Relaxed structures: Mn2V2O7

A uniaxial stress strained Mn2V2O7 along [100]. Positive strain is tensile. Indices refer to the conventional cell of the ordered crystal (C2/m). The atoms and the rest of the lattice relaxed, so that the only stress is the imposed one.

Mn2V2O7 (C2/m), -1.5% uniaxial strain along [100], spin-polarized, relaxed in r2SCAN (VASP):
{"group": "C2/m", "cell": {"a": 6.294, "b": 8.763, "c": 5.031, "beta": 101.66}, "sites": [["Mn", "4g", 0, 0.1867, 0], ["O", "2d", 0, 0.5, 0.5], ["O", "4i", 0.0776, 0, 0.2802], ["O", "8j", 0.2282, 0.335, 0.2031], ["V", "4i", 0.2485, 0.5, 0.3936]]}

Mn2V2O7 (C2/m), -1.5% uniaxial strain along [100], spin-polarized, relaxed in PBE (VASP):
{"group": "C2/m", "cell": {"a": 6.313, "b": 8.807, "c": 5.077, "beta": 101.77}, "sites": [["Mn", "4g", 0, 0.1856, 0], ["O", "2d", 0, 0.5, 0.5], ["O", "4i", 0.0766, 0, 0.2791], ["O", "8j", 0.2256, 0.3346, 0.1997], ["V", "4i", 0.248, 0.5, 0.3917]]}

Mn2V2O7 (C2/m), +1.5% uniaxial strain along [100], spin-polarized, relaxed in r2SCAN (VASP):
{"group": "C2/m", "cell": {"a": 6.486, "b": 8.682, "c": 4.992, "beta": 102.34}, "sites": [["Mn", "4g", 0, 0.1881, 0], ["O", "2d", 0, 0.5, 0.5], ["O", "4i", 0.0811, 0, 0.2787], ["O", "8j", 0.2302, 0.335, 0.2059], ["V", "4i", 0.2433, 0.5, 0.3992]]}

Mn2V2O7 (C2/m), +1.5% uniaxial strain along [100], spin-polarized, relaxed in PBE (VASP):
{"group": "C2/m", "cell": {"a": 6.505, "b": 8.729, "c": 5.047, "beta": 102.77}, "sites": [["Mn", "4g", 0, 0.1866, 0], ["O", "2d", 0, 0.5, 0.5], ["O", "4i", 0.0795, 0, 0.2778], ["O", "8j", 0.226, 0.3348, 0.2027], ["V", "4i", 0.2423, 0.5, 0.3971]]}

Mn2V2O7 (C2/m), +3% uniaxial strain along [100], spin-polarized, relaxed in r2SCAN (VASP):
{"group": "C2/m", "cell": {"a": 6.581, "b": 8.645, "c": 4.977, "beta": 102.8}, "sites": [["Mn", "4g", 0, 0.1887, 0], ["O", "2d", 0, 0.5, 0.5], ["O", "4i", 0.0837, 0, 0.278], ["O", "8j", 0.2307, 0.3351, 0.2071], ["V", "4i", 0.2402, 0.5, 0.4014]]}

Mn2V2O7 (C2/m), +3% uniaxial strain along [100], spin-polarized, relaxed in PBE (VASP):
{"group": "C2/m", "cell": {"a": 6.601, "b": 8.696, "c": 5.037, "beta": 103.44}, "sites": [["Mn", "4g", 0, 0.1869, 0], ["O", "2d", 0, 0.5, 0.5], ["O", "4i", 0.0816, 0, 0.2771], ["O", "8j", 0.2256, 0.335, 0.2039], ["V", "4i", 0.2388, 0.5, 0.3993]]}

Mn2V2O7 (C2/m), +3% uniaxial strain along [100], other dimensions held, spin-polarized, relaxed in r2SCAN (VASP):
{"group": "C2/m", "cell": {"a": 6.582, "b": 8.717, "c": 5.019, "beta": 102.29}, "sites": [["Mn", "4g", 0, 0.1881, 0], ["O", "2d", 0, 0.5, 0.5], ["O", "4i", 0.085, 0, 0.2803], ["O", "8j", 0.2305, 0.3365, 0.2068], ["V", "4i", 0.2408, 0.5, 0.4008]]}

Mn2V2O7 (C2/m), +3% uniaxial strain along [100], other dimensions held, spin-polarized, relaxed in PBE (VASP):
{"group": "C2/m", "cell": {"a": 6.601, "b": 8.765, "c": 5.068, "beta": 102.6}, "sites": [["Mn", "4g", 0, 0.1869, 0], ["O", "2d", 0, 0.5, 0.5], ["O", "4i", 0.0835, 0, 0.2793], ["O", "8j", 0.2264, 0.3363, 0.2039], ["V", "4i", 0.24, 0.5, 0.3991]]}
